Relaxed structures: InAlN2

Biaxial strain was applied to InAlN2 in the (11-20) plane. Positive strain is tensile. Indices refer to the conventional cell of the ordered crystal (P3m1). The atoms and the rest of the lattice relaxed, so that the only stress is the imposed one.

InAlN2 (P3m1), -1% biaxial strain in the (11-20) plane, relaxed in r2SCAN (VASP):
{"group": "Cm", "cell": {"a": 5.674, "b": 3.335, "c": 5.402, "beta": 90.0}, "sites": [["Al", "2a", 0.0001, 0, 0.5041], ["In", "2a", 0.1656, 0.5, 0.0038], ["N", "2a", 0.0022, 0, 0.8464], ["N", "2a", 0.1654, 0.5, 0.4056]]}

InAlN2 (P3m1), -1% biaxial strain in the (11-20) plane, relaxed in OFR2 (VASP):
{"group": "Cm", "cell": {"a": 5.677, "b": 3.338, "c": 5.404, "beta": 90.0}, "sites": [["Al", "2a", 0.0002, 0, 0.5036], ["In", "2a", 0.1655, 0.5, 0.0041], ["N", "2a", 0.0023, 0, 0.847], ["N", "2a", 0.1653, 0.5, 0.4053]]}

InAlN2 (P3m1), -0.5% biaxial strain in the (11-20) plane, relaxed in r2SCAN (VASP):
{"group": "Cm", "cell": {"a": 5.703, "b": 3.322, "c": 5.429, "beta": 90.0}, "sites": [["Al", "2a", 0, 0, 0.5046], ["In", "2a", 0.1661, 0.5, 0.0042], ["N", "2a", 0.0011, 0, 0.846], ["N", "2a", 0.1661, 0.5, 0.4052]]}

InAlN2 (P3m1), -0.5% biaxial strain in the (11-20) plane, relaxed in PBEsol (Quantum ESPRESSO):
{"group": "Cm", "cell": {"a": 5.699, "b": 3.32, "c": 5.427, "beta": 90.0}, "sites": [["Al", "2a", 0.0001, 0, 0.5036], ["In", "2a", 0.1661, 0.5, 0.0047], ["N", "2a", 0.0011, 0, 0.8469], ["N", "2a", 0.166, 0.5, 0.4048]]}

InAlN2 (P3m1), -0.5% biaxial strain in the (11-20) plane, relaxed in OFR2 (VASP):
{"group": "Cm", "cell": {"a": 5.706, "b": 3.324, "c": 5.432, "beta": 90.0}, "sites": [["Al", "2a", 0.0001, 0, 0.504], ["In", "2a", 0.1661, 0.5, 0.0045], ["N", "2a", 0.0011, 0, 0.8466], ["N", "2a", 0.166, 0.5, 0.4049]]}

InAlN2 (P3m1), +0.5% biaxial strain in the (11-20) plane, relaxed in r2SCAN (VASP):
{"group": "Cm", "cell": {"a": 5.76, "b": 3.296, "c": 5.484, "beta": 90.0}, "sites": [["Al", "2a", 0, 0, 0.4945], ["In", "2a", 0.3328, 0, 0.9953], ["N", "2a", 0.001, 0, 0.1547], ["N", "2a", 0.3328, 0, 0.5955]]}

InAlN2 (P3m1), +0.5% biaxial strain in the (11-20) plane, relaxed in PBEsol (Quantum ESPRESSO):
{"group": "Cm", "cell": {"a": 5.757, "b": 3.294, "c": 5.481, "beta": 90.0}, "sites": [["Al", "2a", 0.0001, 0, 0.4956], ["In", "2a", 0.3328, 0, 0.9947], ["N", "2a", 0.001, 0, 0.1538], ["N", "2a", 0.3327, 0, 0.596]]}

InAlN2 (P3m1), +0.5% biaxial strain in the (11-20) plane, relaxed in OFR2 (VASP):
{"group": "Cm", "cell": {"a": 5.763, "b": 3.296, "c": 5.486, "beta": 90.0}, "sites": [["Al", "2a", 0.4999, 0.5, 0.4954], ["In", "2a", 0.3329, 0, 0.9947], ["N", "2a", 0.0012, 0, 0.1543], ["N", "2a", 0.3327, 0, 0.5957]]}

InAlN2 (P3m1), +1% biaxial strain in the (11-20) plane, relaxed in r2SCAN (VASP):
{"group": "Cm", "cell": {"a": 5.789, "b": 3.285, "c": 5.511, "beta": 90.0}, "sites": [["Al", "2a", 0, 0, 0.4941], ["In", "2a", 0.3323, 0, 0.9951], ["N", "2a", 0.002, 0, 0.155], ["N", "2a", 0.3323, 0, 0.5958]]}

InAlN2 (P3m1), +1% biaxial strain in the (11-20) plane, relaxed in OFR2 (VASP):
{"group": "Cm", "cell": {"a": 5.792, "b": 3.284, "c": 5.514, "beta": 90.0}, "sites": [["Al", "2a", 0.4999, 0.5, 0.4949], ["In", "2a", 0.3325, 0, 0.9945], ["N", "2a", 0.0022, 0, 0.1546], ["N", "2a", 0.3321, 0, 0.5961]]}

InAlN2 (P3m1), +1% biaxial strain in the (11-20) plane, other dimensions held, relaxed in r2SCAN (VASP):
{"group": "Cm", "cell": {"a": 5.789, "b": 3.309, "c": 5.511, "beta": 90.0}, "sites": [["Al", "2a", 0, 0, 0.4942], ["In", "2a", 0.3328, 0, 0.9956], ["N", "2a", 0.0011, 0, 0.1545], ["N", "2a", 0.3328, 0, 0.5957]]}

InAlN2 (P3m1), +1% biaxial strain in the (11-20) plane, other dimensions held, relaxed in PBEsol (Quantum ESPRESSO):
{"group": "Cm", "cell": {"a": 5.785, "b": 3.307, "c": 5.509, "beta": 90.0}, "sites": [["Al", "2a", 0, 0, 0.4952], ["In", "2a", 0.3328, 0, 0.995], ["N", "2a", 0.0012, 0, 0.1536], ["N", "2a", 0.3327, 0, 0.5961]]}

InAlN2 (P3m1), +1% biaxial strain in the (11-20) plane, other dimensions held, relaxed in OFR2 (VASP):
{"group": "Cm", "cell": {"a": 5.792, "b": 3.311, "c": 5.514, "beta": 90.0}, "sites": [["Al", "2a", 0.4999, 0.5, 0.495], ["In", "2a", 0.3328, 0, 0.9951], ["N", "2a", 0.0012, 0, 0.1541], ["N", "2a", 0.3327, 0, 0.5958]]}
